Relaxed structures: RhAg2Zn5

Films of RhAg2Zn5 with (100) faces were cut to different thicknesses. Each has the bulk's composition, and bare surfaces. Indices refer to the conventional cell of the ordered crystal (I4/mmm). On the tetragonal axes of the simpler crystal in which Zn and Rh aren't told apart, (100) is of the type {110}. The in-plane lattice was held at the bulk's, and all atoms relaxed.

RhAg2Zn5 (I4/mmm), relaxed in PBEsol:
{"group": "I4/mmm", "cell": {"a": 3.91, "c": 14.9}, "sites": [["Ag", "4e", 0, 0, 0.2436], ["Rh", "2a", 0, 0, 0], ["Zn", "2b", 0, 0, 0.5], ["Zn", "8g", 0, 0.5, 0.1185]]}

The (100) surface of RhAg2Zn5 (I4/mmm), 3.9 Å film, relaxed in r2SCAN:
16
Lattice="15.0063 0 0 0 3.9331 0 0 0 14.9551" pbc="T T F"
Zn 0 1.967 5.861
Zn 2.267 0 6.211
Zn 12.74 0 6.211
Ag 4.202 1.967 6.366
Ag 10.804 1.967 6.366
Zn 6.047 0 6.777
Zn 8.959 0 6.777
Rh 0 0 7.304
Rh 7.503 1.967 7.651
Zn 1.456 1.967 8.178
Zn 13.55 1.967 8.178
Ag 3.301 0 8.59
Ag 11.705 0 8.59
Zn 5.236 1.967 8.744
Zn 9.77 1.967 8.744
Zn 7.503 0 9.094

The (100) surface of RhAg2Zn5 (I4/mmm), 3.9 Å film, relaxed in PBEsol:
16
Lattice="14.8995 0 0 0 3.9102 0 0 0 14.9551" pbc="T T F"
Zn 0 1.955 5.853
Zn 2.242 0 6.187
Zn 12.658 0 6.187
Ag 4.14 1.955 6.418
Ag 10.76 1.955 6.418
Zn 5.972 0 6.809
Zn 8.928 0 6.809
Rh 0 0 7.31
Rh 7.45 1.955 7.645
Zn 1.478 1.955 8.146
Zn 13.422 1.955 8.146
Ag 3.31 0 8.537
Ag 11.589 0 8.537
Zn 5.208 1.955 8.768
Zn 9.691 1.955 8.768
Zn 7.45 0 9.102

The (100) surface of RhAg2Zn5 (I4/mmm), 5.9 Å film, relaxed in r2SCAN:
24
Lattice="15.0063 0 0 0 3.9331 0 0 0 16.9103" pbc="T T F"
Zn 5.876 0 6.368
Zn 9.131 0 6.368
Ag 3.877 1.967 6.403
Ag 11.129 1.967 6.403
Zn 1.877 0 6.571
Zn 13.129 0 6.571
Zn 0 1.967 6.706
Rh 7.503 1.967 6.782
Rh 0 0 8.455
Ag 3.769 0 8.455
Zn 7.503 0 8.455
Ag 11.237 0 8.455
Zn 1.899 1.967 8.455
Zn 5.615 1.967 8.455
Zn 9.391 1.967 8.455
Zn 13.107 1.967 8.455
Rh 7.503 1.967 10.128
Zn 0 1.967 10.204
Zn 1.877 0 10.339
Zn 13.129 0 10.339
Zn 5.876 0 10.543
Zn 9.131 0 10.543
Ag 3.877 1.967 10.507
Ag 11.129 1.967 10.507

The (100) surface of RhAg2Zn5 (I4/mmm), 5.9 Å film, relaxed in PBEsol:
24
Lattice="14.8995 0 0 0 3.9102 0 0 0 16.9103" pbc="T T F"
Zn 5.812 0 6.377
Zn 9.088 0 6.377
Ag 3.846 1.955 6.421
Ag 11.054 1.955 6.421
Zn 1.871 0 6.557
Zn 13.029 0 6.557
Zn 0 1.955 6.687
Rh 7.45 1.955 6.788
Rh 0 0 8.455
Ag 3.726 0 8.455
Zn 7.45 0 8.455
Ag 11.174 0 8.455
Zn 1.879 1.955 8.455
Zn 5.565 1.955 8.455
Zn 9.335 1.955 8.455
Zn 13.021 1.955 8.455
Rh 7.45 1.955 10.122
Zn 0 1.955 10.223
Zn 1.871 0 10.354
Zn 13.029 0 10.354
Zn 5.812 0 10.533
Zn 9.088 0 10.533
Ag 3.846 1.955 10.489
Ag 11.054 1.955 10.489

The (100) surface of RhAg2Zn5 (I4/mmm), 7.8 Å film, relaxed in r2SCAN:
32
Lattice="15.0063 0 0 0 3.9331 0 0 0 18.8654" pbc="T T F"
Zn 5.837 0 6.371
Zn 9.169 0 6.371
Ag 3.729 1.967 6.402
Ag 11.277 1.967 6.402
Zn 1.684 0 6.597
Zn 13.322 0 6.597
Zn 0 1.967 6.631
Rh 7.503 1.967 6.754
Ag 3.656 0 8.42
Zn 7.503 0 8.433
Ag 11.35 0 8.42
Zn 5.592 1.967 8.375
Zn 9.415 1.967 8.375
Zn 1.788 1.967 8.498
Zn 13.218 1.967 8.498
Rh 0 0 8.703
Rh 7.503 1.967 10.163
Zn 5.715 0 10.368
Zn 9.291 0 10.368
Zn 0 1.967 10.432
Ag 3.847 1.967 10.445
Ag 11.159 1.967 10.445
Zn 1.911 0 10.49
Zn 13.095 0 10.49
Rh 0 0 12.111
Zn 7.503 0 12.234
Zn 5.819 1.967 12.268
Zn 9.187 1.967 12.268
Ag 3.774 0 12.463
Ag 11.232 0 12.463
Zn 1.666 1.967 12.495
Zn 13.341 1.967 12.495

The (100) surface of RhAg2Zn5 (I4/mmm), 7.8 Å film, relaxed in PBEsol:
32
Lattice="14.8995 0 0 0 3.9102 0 0 0 18.8654" pbc="T T F"
Zn 5.783 0 6.387
Zn 9.116 0 6.387
Ag 3.73 1.955 6.427
Ag 11.17 1.955 6.427
Zn 1.711 0 6.588
Zn 13.189 0 6.588
Zn 0 1.955 6.638
Rh 7.45 1.955 6.775
Ag 3.636 0 8.43
Ag 11.264 0 8.43
Zn 5.553 1.955 8.398
Zn 9.346 1.955 8.398
Zn 7.45 0 8.452
Zn 1.787 1.955 8.487
Zn 13.112 1.955 8.487
Rh 0 0 8.671
Rh 7.45 1.955 10.195
Zn 5.663 0 10.379
Zn 9.237 0 10.379
Zn 0 1.955 10.414
Ag 3.814 1.955 10.436
Ag 11.085 1.955 10.436
Zn 1.897 0 10.467
Zn 13.003 0 10.467
Rh 0 0 12.09
Zn 7.45 0 12.227
Zn 5.739 1.955 12.277
Zn 9.161 1.955 12.277
Ag 3.72 0 12.438
Ag 11.18 0 12.438
Zn 1.666 1.955 12.478
Zn 13.233 1.955 12.478

The (100) surface of RhAg2Zn5 (I4/mmm), 9.8 Å film, relaxed in r2SCAN:
40
Lattice="15.0063 0 0 0 3.9331 0 0 0 20.8205" pbc="T T F"
Zn 5.883 0 6.382
Zn 9.123 0 6.382
Ag 3.875 1.967 6.362
Ag 11.132 1.967 6.362
Zn 1.732 0 6.56
Zn 13.275 0 6.56
Zn 0 1.967 6.578
Rh 7.503 1.967 6.775
Ag 3.692 0 8.367
Ag 11.314 0 8.367
Zn 1.794 1.967 8.431
Zn 13.213 1.967 8.431
Zn 7.503 0 8.524
Zn 5.663 1.967 8.453
Zn 9.343 1.967 8.453
Rh 0 0 8.649
Zn 1.877 0 10.41
Zn 5.68 0 10.41
Zn 9.327 0 10.41
Zn 13.13 0 10.41
Zn 0 1.967 10.41
Ag 3.829 1.967 10.41
Rh 7.503 1.967 10.41
Ag 11.178 1.967 10.41
Rh 0 0 12.172
Zn 7.503 0 12.297
Zn 1.794 1.967 12.389
Zn 5.663 1.967 12.367
Zn 9.343 1.967 12.367
Zn 13.213 1.967 12.389
Ag 3.692 0 12.453
Ag 11.314 0 12.453
Rh 7.503 1.967 14.046
Zn 0 1.967 14.242
Zn 1.732 0 14.261
Zn 13.275 0 14.261
Zn 5.883 0 14.439
Zn 9.123 0 14.439
Ag 3.875 1.967 14.459
Ag 11.132 1.967 14.459

The (100) surface of RhAg2Zn5 (I4/mmm), 9.8 Å film, relaxed in PBEsol:
40
Lattice="14.8995 0 0 0 3.9102 0 0 0 20.8205" pbc="T T F"
Zn 5.818 0 6.403
Zn 9.082 0 6.403
Ag 3.841 1.955 6.4
Ag 11.058 1.955 6.4
Zn 1.752 0 6.568
Zn 13.148 0 6.568
Zn 0 1.955 6.606
Rh 7.45 1.955 6.792
Ag 3.667 0 8.394
Ag 11.233 0 8.394
Zn 1.795 1.955 8.443
Zn 13.105 1.955 8.443
Zn 7.45 0 8.529
Zn 5.612 1.955 8.463
Zn 9.288 1.955 8.463
Rh 0 0 8.634
Zn 1.859 0 10.41
Zn 5.637 0 10.41
Zn 9.263 0 10.41
Zn 13.04 0 10.41
Zn 0 1.955 10.41
Ag 3.8 1.955 10.41
Rh 7.45 1.955 10.41
Ag 11.099 1.955 10.41
Rh 0 0 12.187
Zn 7.45 0 12.292
Ag 3.667 0 12.426
Ag 11.233 0 12.426
Zn 1.795 1.955 12.378
Zn 5.612 1.955 12.357
Zn 9.288 1.955 12.357
Zn 13.105 1.955 12.378
Rh 7.45 1.955 14.029
Zn 0 1.955 14.215
Zn 1.752 0 14.253
Zn 13.148 0 14.253
Zn 5.818 0 14.418
Zn 9.082 0 14.418
Ag 3.841 1.955 14.42
Ag 11.058 1.955 14.42
